Relaxed structures: La2TiNiO6

In La2TiNiO6, every Ti atom was replaced by Al, Ru or Bi. Each began in the structure of La2TiNiO6, and the atoms and the lattice relaxed within its symmetry.

La2AlNiO6 (P4/mmm), held on the lattice of La2TiNiO6, spin-polarized, relaxed in PBEsol (VASP):
{"group": "P4/mmm", "cell": {"a": 3.871, "c": 7.688}, "sites": [["Al", "1d", 0.5, 0.5, 0.5], ["La", "2g", 0, 0, 0.2443], ["Ni", "1c", 0.5, 0.5, 0], ["O", "2e", 0, 0.5, 0.5], ["O", "2f", 0, 0.5, 0], ["O", "2h", 0.5, 0.5, 0.2486]]}
